HfTa2Si9C12 (P31m)

HfTa2Si9C12 was modelled from TiSi3C4 (P3m1; itself made from SiC by substitution) by replacing Ti by Ta, then replacing 33.3% of the Ta by Hf in an ordered pattern.

Method
Structure relaxed by PBE in the program VASP. Relaxed separately: the machine-learned potential PET-OMat-S.

Computing times, on virtual CPUs of a shared server
Method | k-points | One run
PBE (VASP) | 6×6×3 | 3.6 min on 2 CPUs
r2SCAN (VASP) | 6×6×3 | 2.4 min on 16 CPUs
PET-OMat-S | n/a | under 1 s on 1 CPU
One run is the wall time to compute the 24-atom cell from scratch, at fixed geometry with those k-points, plus any analysis of its bands, orbitals and charges, which differs between methods.

The density of states is a broadened average over interpolated bands, and can be 20% or more from the value at the Fermi level itself. The formation energy's elemental references include diamond-cubic C.

Properties
Formation energy (eV/atom): PBE gives −0.091, PET-OMat-S gives −0.088
Volume per atom (Å³): PBE gives 11.58, PET-OMat-S gives 11.58
Bulk modulus (GPa): PET-OMat-S gives 190
Density of states within 0.4 eV of E_F (states/eV per atom): PBE gives 0.20

It has no band gap in PBE.

Stability
At 0 K, PET-OMat-S finds no imaginary vibration at the zone centre.

Structure
{"space_group": "P31m (No. 157)", "abc_angstrom": [5.478, 5.478, 10.694], "angles": [90, 90, 120], "sites": [["C", "1a", 0, 0, 0.7227], ["C", "2b", 0.3333, 0.6667, 0.7323], ["C", "3c", 0, 0.3334, 0.2577], ["C", "3c", 0, 0.6655, 0.4938], ["C", "3c", 0, 0.6592, 0.0243], ["Si", "3c", 0, 0.3329, 0.4374], ["Si", "3c", 0, 0.6657, 0.674], ["Si", "3c", 0, 0.6673, 0.2016], ["Hf", "1a", 0, 0, 0.9257], ["Ta", "2b", 0.3333, 0.6667, 0.9382]]}